Crystal record: Mg3ZnCd2S3Se3 (P31m)

This crystal was modelled from MgZnSSe (P3m1; itself made from ZnSe by substitution) by replacing 66.7% of the Zn by Cd in an ordered pattern.

Method
We optimised the atoms and lattice with plane-wave PBEsol in our DFT code, keeping the symmetry. We then ran the hybrid HSE06@PBE (GPAW) on the result. For comparison we relaxed it with the machine-learned potential SevenNet-0 and r2SCAN+D3(BJ)-ATM (our DFT code).

Computing times, on virtual CPUs of a shared Intel Xeon (Granite Rapids) server
Method | k-points | One run
PBEsol (our DFT code) | 4×4×4 | 82 s on 1 CPU
r2SCAN+D3(BJ)-ATM (our DFT code) | 4×4×4 | 1.7 min on 2 CPUs
HSE06@PBE (GPAW) | 2×2×2 | not given
SevenNet-0 | n/a | under 1 s on 1 CPU
One run is the wall time to compute the 12-atom cell from scratch, at fixed geometry with those k-points, plus any analysis of its bands, orbitals and charges, which differs between methods.

The formation energy's elemental references include the S8 molecule.

Structure
The crystal is trigonal, P31m (No. 157), with a = 7.125 Å, c = 6.638 Å. Its sites are Mg 3c (0, 0.3292, 0.483); S 2b (1/3, 2/3, 0.391), 1a (0, 0, 0.364); Cd 2b (1/3, 2/3, 0.010); Zn 1a (0, 0, 0.015); Se 3c (0, 0.3140, 0.873). Mg has 3 S at 2.47 to 2.48 and 1 Se at 2.59 Å; Zn has 1 S at 2.32 and 3 Se at 2.43 Å; Cd has 1 S at 2.53 and 3 Se at 2.61 Å.

Stability
At 0 K, PBEsol finds no imaginary vibration at the zone centre. Its PBEsol energy of mixing from MgZnSSe and MgCdSSe in the P3m1 structure is −4 meV/atom.

Properties
Property | Method and value
Band gap (eV) | PBEsol gives 1.55, HSE06@PBE gives 2.59, r2SCAN+D3(BJ)-ATM gives 2.22
Formation energy (eV/atom) | PBEsol gives −0.993, SevenNet-0 gives −1.010
Volume per atom (Å³) | PBEsol gives 24.32, SevenNet-0 gives 25.37, r2SCAN+D3(BJ)-ATM gives 24.38
Mean static permittivity | PBEsol gives 8.5
Bulk modulus (GPa) | PBEsol gives 56, SevenNet-0 gives 49, r2SCAN+D3(BJ)-ATM gives 59
Harmonic-mean electron mass (m_e) | PBEsol gives 0.147

In PBEsol the gap is direct in this ordered cell; the valence edge is mainly Se p.